Orthorhombic Cs2UO4 from first principles

Cs2UO4 was derived from Na2UO4 (Cmmm) by replacing Na by K, then replacing K by Cs.

How was it computed?
Our DFT code relaxed the cell in r2SCAN, with our DFT code's soft PAW datasets, plane waves to 500 eV, Gaussian smearing of 0.02 eV. That geometry also served for the hybrid HSE06 (VASP). A copy was also relaxed with PBEsol (VASP).

Computing times, on virtual CPUs of a shared AMD EPYC server
Method | k-points | One run
r2SCAN (our DFT code) | 4×4×7 | 48 s on 1 CPU
PBEsol (VASP) | 4×4×7 | not given
r2SCAN+D4 (our DFT code) | 4×4×7 | 30 s on 1 CPU
MS-PBEl (VASP) | 4×4×7 | not given
r2SCAN50 (VASP) | 2×2×4 | not given
HSE06 (VASP) | 2×2×4 | not given
HSE06+BSE (VASP) | 4×4×7 | not given
One run is the wall time to compute the 7-atom cell from scratch, at fixed geometry with those k-points, plus any analysis of its bands, orbitals and charges, which differs between methods. The time of a method with +BSE in its name includes its semilocal bands and screening, but not the run whose gap it borrows.

Spin-orbit coupling is left out of the properties listed below, though it is strong in a 5f shell. Spin-orbit coupling splits 5f bands by about 1 eV, so the gaps, masses and densities of states of a method without it are rough.

Where are the atoms?
data_Cs2UO4
_symmetry_space_group_name_H-M 'Cmmm'
_symmetry_Int_Tables_number 65
_cell_length_a 9.192
_cell_length_b 11.452
_cell_length_c 3.588
_cell_angle_alpha 90
_cell_angle_beta 90
_cell_angle_gamma 90
loop_
_atom_site_label
_atom_site_fract_x
_atom_site_fract_y
_atom_site_fract_z
O1 0.1422 0 0.5
O2 0 0.1672 0
Cs1 0.25 0.25 0.5
U1 0 0 0

What does the calculation predict?
Property | r2SCAN | HSE06 | PBEsol
Band gap (eV) | 2.22 | 3.92 | 1.99
Formation energy (eV/atom) | −2.738 | n/a | −2.627
Volume per atom (Å³) | 26.98 | n/a | 26.15
Mean static permittivity | 7.8 | n/a | 7.9
Bulk modulus (GPa) | n/a | n/a | 38

In r2SCAN the gap is indirect; the valence edge is mainly O p; the conduction edge is mainly U f. r2SCAN50 typically makes a semiconductor's gap 2.2 eV too wide. The hybrid r2SCAN50 in the program VASP disagrees on the band gap, giving 7.32 eV.

What is known of its stability?
At 0 K, r2SCAN finds no imaginary vibration at the zone centre, though the machine-learned potential SevenNet-l3i5 finds a vibration that is very soft or unstable.